Relaxed structures: HfMoTe4

Biaxial strain was applied to a sheet of HfMoTe4 in its plane. Positive strain is tensile. Only the atoms relaxed in the strained cells.

A sheet of HfMoTe4, relaxed in r2SCAN (VASP):
6
Lattice="3.715 0 0 0 6.4323 0 0 0 16.7013" pbc="T T F"
Te 0 4.267 6.445
Te 1.858 1.178 6.6
Mo 0 2.228 8.351
Hf 1.858 5.25 8.351
Te 1.858 1.178 10.101
Te 0 4.267 10.256

A sheet of HfMoTe4, relaxed in PBEsol (GPAW):
6
Lattice="3.6302 0 0 0 6.2274 0 0 0 16.7013" pbc="T T F"
Te 0 4.127 6.414
Te 1.815 1.15 6.579
Mo 0 2.146 8.351
Hf 1.815 5.083 8.351
Te 1.815 1.15 10.122
Te 0 4.127 10.288

A sheet of HfMoTe4, -0.8% biaxial strain in its plane, relaxed in r2SCAN (VASP):
6
Lattice="3.685 0 0 0 6.3791 0 0 0 16.7013" pbc="T T F"
Te 0 4.233 6.432
Te 1.843 1.166 6.592
Mo 0 2.212 8.351
Hf 1.843 5.204 8.351
Te 1.843 1.166 10.109
Te 0 4.233 10.27

A sheet of HfMoTe4, -0.8% biaxial strain in its plane, relaxed in PBEsol (GPAW):
6
Lattice="3.6011 0 0 0 6.1771 0 0 0 16.7013" pbc="T T F"
Te 0 4.095 6.4
Te 1.801 1.139 6.57
Mo 0 2.129 8.351
Hf 1.801 5.041 8.351
Te 1.801 1.139 10.131
Te 0 4.095 10.301

A sheet of HfMoTe4, +0.8% biaxial strain in its plane, relaxed in r2SCAN (VASP) (doubtful: the cells may differ in a second way, such as a distortion that only some of them made, so their differences needn't come from the stated change):
6
Lattice="3.7444 0 0 0 6.482 0 0 0 16.7013" pbc="T T F"
Te 0 4.282 6.507
Te 1.872 1.193 6.57
Mo 0 2.164 8.351
Hf 1.872 5.394 8.351
Te 1.872 1.193 10.131
Te 0 4.282 10.195

A sheet of HfMoTe4, +0.8% biaxial strain in its plane, relaxed in PBEsol (GPAW):
6
Lattice="3.6592 0 0 0 6.2768 0 0 0 16.7013" pbc="T T F"
Te 0 4.157 6.428
Te 1.83 1.161 6.588
Mo 0 2.161 8.351
Hf 1.83 5.126 8.351
Te 1.83 1.161 10.113
Te 0 4.157 10.274

A sheet of HfMoTe4, +1.6% biaxial strain in its plane, relaxed in r2SCAN (VASP) (doubtful: the cells may differ in a second way, such as a distortion that only some of them made, so their differences needn't come from the stated change):
6
Lattice="3.7742 0 0 0 6.5334 0 0 0 16.7013" pbc="T T F"
Te 0 4.309 6.527
Te 1.887 1.208 6.574
Mo 0 2.162 8.351
Hf 1.887 5.459 8.351
Te 1.887 1.208 10.127
Te 0 4.309 10.174

A sheet of HfMoTe4, +1.6% biaxial strain in its plane, relaxed in PBEsol (GPAW):
6
Lattice="3.6882 0 0 0 6.3266 0 0 0 16.7013" pbc="T T F"
Te 0 4.187 6.442
Te 1.844 1.171 6.597
Mo 0 2.177 8.351
Hf 1.844 5.171 8.351
Te 1.844 1.171 10.105
Te 0 4.187 10.259
